Relaxed structures: PdAu2Sn2

Films of PdAu2Sn2 with (001) faces were cut to different thicknesses. Each has the bulk's composition, and bare surfaces. Indices refer to the conventional cell of the ordered crystal (C2/c). The in-plane lattice was held at the bulk's, and all atoms relaxed.

The (001) surface of PdAu2Sn2 (C2/c), 6.6 Å film, relaxed in r2SCAN:
10
Lattice="5.6407 0.0758 0 -1.6897 5.3822 0 0 0 18.9097" pbc="T T F"
Sn 4.776 0.738 6.519
Au -0.157 3.06 7.624
Sn 2.689 2.348 8.071
Au 0.77 0.177 8.614
Pd 1.807 4.984 8.591
Au 0.832 2.823 10.295
Pd 3.746 3.474 10.319
Sn 4.554 0.728 10.839
Au 0.069 5.322 11.286
Sn 2.467 2.338 12.39

The (001) surface of PdAu2Sn2 (C2/c), 6.6 Å film, relaxed in PBEsol:
10
Lattice="5.5784 -0.0012 0 -1.7434 5.299 0 0 0 18.9097" pbc="T T F"
Sn 4.688 0.604 6.506
Au -0.231 3.002 7.669
Sn 2.622 2.286 8.02
Au 0.744 0.201 8.611
Pd 1.698 4.854 8.629
Au 0.801 2.718 10.298
Pd 3.681 3.363 10.281
Sn 4.501 0.632 10.89
Au 0.032 5.216 11.24
Sn 2.435 2.314 12.404

The (001) surface of PdAu2Sn2 (C2/c), 9.8 Å film, relaxed in r2SCAN:
15
Lattice="5.6407 0.0758 0 -1.6897 5.3822 0 0 0 22.1882" pbc="T T F"
Au 0.699 2.416 6.94
Sn -0.555 4.915 7.103
Sn 3.536 1.97 7.457
Pd 2.431 4.598 7.995
Au 1.668 2.35 9.623
Au 0.227 4.855 9.752
Sn 5.004 0.675 10.048
Pd 3.999 3.123 11.094
Sn 1.36 3.313 12.14
Au -0.508 5.387 12.436
Au 3.993 0.666 12.565
Pd 0.25 2.018 14.193
Sn 3.049 2.323 14.731
Sn -0.206 4.663 15.085
Au 2.669 5.149 15.248

The (001) surface of PdAu2Sn2 (C2/c), 9.8 Å film, relaxed in PBEsol:
15
Lattice="5.5784 -0.0012 0 -1.7434 5.299 0 0 0 22.1882" pbc="T T F"
Au 0.66 2.364 6.956
Sn -0.605 4.844 7.141
Sn 3.481 1.86 7.434
Pd 2.344 4.456 7.967
Au 1.665 2.251 9.61
Au 0.231 4.743 9.784
Sn 4.942 0.542 10.068
Pd 3.925 3.023 11.094
Sn 1.25 3.215 12.12
Au 1.134 0.053 12.404
Au 3.897 0.635 12.578
Pd 0.202 1.97 14.221
Sn 2.959 2.238 14.755
Sn -0.252 4.588 15.048
Au 2.575 5.015 15.232

The (001) surface of PdAu2Sn2 (C2/c), 13.1 Å film, relaxed in r2SCAN:
20
Lattice="5.6407 0.0758 0 -1.6897 5.3822 0 0 0 25.4667" pbc="T T F"
Au -0.402 3.358 6.737
Sn 0.075 0.435 7.144
Pd 1.556 5.105 8.021
Sn 3.042 2.537 8.275
Au 0.449 2.712 9.262
Au -0.666 5.331 9.757
Sn 4.013 0.377 10.488
Pd 3.872 3.073 10.964
Sn 1.338 2.352 11.812
Au 0.297 4.916 12.402
Au 3.236 5.003 13.064
Sn 3.885 2.185 13.655
Pd 1.351 1.465 14.503
Sn 1.21 4.16 14.978
Au 4.199 4.588 15.71
Au 4.774 1.826 16.205
Sn 2.181 2 17.192
Pd 1.977 4.814 17.446
Sn -0.492 4.026 18.323
Au -0.016 1.103 18.73

The (001) surface of PdAu2Sn2 (C2/c), 13.1 Å film, relaxed in PBEsol:
20
Lattice="5.5784 -0.0012 0 -1.7434 5.299 0 0 0 25.4667" pbc="T T F"
Au -0.312 3.339 6.711
Sn 0.198 0.509 7.106
Pd 1.546 5.045 7.969
Sn 3.027 2.569 8.273
Au 0.419 2.712 9.275
Au 1.108 0.007 9.734
Sn 4.021 0.346 10.466
Pd 3.845 3.048 11.005
Sn 1.305 2.266 11.807
Au 0.243 4.778 12.406
Au 3.119 4.899 13.061
Sn 3.801 2.113 13.66
Pd 1.261 1.33 14.461
Sn 1.085 4.032 15
Au 3.997 4.371 15.733
Au 4.687 1.666 16.192
Sn 2.078 1.809 17.194
Pd 1.816 4.632 17.498
Sn -0.671 3.87 18.361
Au -0.161 1.04 18.756
